Relaxed structures: WAu4

In WAu4, every Au atom was replaced by Ru, Pd or Ir. Each began in the structure of WAu4, and the atoms and the lattice relaxed within its symmetry.

WRu4 (I4/m), relaxed in r2SCAN+rVV10:
{"group": "I4/m", "cell": {"a": 6.049, "c": 3.803}, "sites": [["Ru", "8h", 0.0992, 0.694, 0.5], ["W", "2a", 0, 0, 0]]}

WPd4 (I4/m), relaxed in r2SCAN+rVV10:
{"group": "I4/m", "cell": {"a": 6.189, "c": 3.82}, "sites": [["Pd", "8h", 0.1019, 0.7059, 0.5], ["W", "2a", 0, 0, 0]]}

WIr4 (I4/m), relaxed in r2SCAN+rVV10:
{"group": "I4/m", "cell": {"a": 6.093, "c": 3.866}, "sites": [["Ir", "8h", 0.1037, 0.7031, 0.5], ["W", "2a", 0, 0, 0]]}

WIr4 (I4/m), held on the lattice of WAu4, relaxed in r2SCAN:
{"group": "I4/m", "cell": {"a": 6.382, "c": 4.172}, "sites": [["Ir", "8h", 0.1079, 0.7083, 0.5], ["W", "2a", 0, 0, 0]]}

WIr4 (I4/m), held on the lattice of WAu4, relaxed in PBEsol:
{"group": "I4/m", "cell": {"a": 6.354, "c": 4.113}, "sites": [["Ir", "8h", 0.1063, 0.7074, 0.5], ["W", "2a", 0, 0, 0]]}

WIr4 (I4/m), held on the lattice of WAu4, relaxed in r2SCAN+rVV10:
{"group": "I4/m", "cell": {"a": 6.356, "c": 4.146}, "sites": [["Ir", "8h", 0.1073, 0.707, 0.5], ["W", "2a", 0, 0, 0]]}
